Orthorhombic Nb4AsP3 from first principles

The starting structure is that of NbP (I4_1md), with 1/4 of the P replaced by As in one ordered arrangement.

Method
Structure relaxed by PBEsol in the program VASP. Relaxed separately: the machine-learned potential SevenNet-l3i5.

Computing times, on virtual CPUs of a shared server
Method | k-points | One run
PBEsol (VASP) | 11×11×3 | 4.2 min on 1 CPU
r2SCAN+rVV10 (VASP) | 11×11×3 | 5.2 min on 2 CPUs
SevenNet-l3i5 | n/a | under 1 s on 1 CPU
One run is the wall time to compute the 8-atom cell from scratch, at fixed geometry with those k-points, plus any analysis of its bands, orbitals and charges, which differs between methods.

The density of states is a broadened average over interpolated bands, and can be 20% or more from the value at the Fermi level itself. The orbitals' densities at the program's own Fermi level add up to more than the PBEsol density of states. Two such values in three are over 10% too low, and some by half. The formation energy's elemental references include orthorhombic P.

Structure
Orthorhombic, Pmm2 (No. 25), with a = 3.338 Å, b = 3.357 Å, c = 11.375 Å
P 1a (0, 0, 0.9139), 1b (0, 1/2, 0.6674), 1d (1/2, 1/2, 0.4215)
As 1c (1/2, 0, 0.1673)
Nb 1a (0, 0, 0.5019), 1c (1/2, 0, 0.7476), 1d (1/2, 1/2, 0.9932), 1b (0, 1/2, 0.2566)

Stability
At 0 K, SevenNet-l3i5 finds no imaginary vibration in a supercell of 32 atoms.

Properties
Property | PBEsol | SevenNet-l3i5
Formation energy (eV/atom) | −1.011 | −0.912
Volume per atom (Å³) | 15.93 | 16.65
Bulk modulus (GPa) | n/a | 180
Density of states at E_F (states/eV per atom) | 0.13 | n/a

It has no band gap in PBEsol, and the states at the Fermi level are mainly Nb d.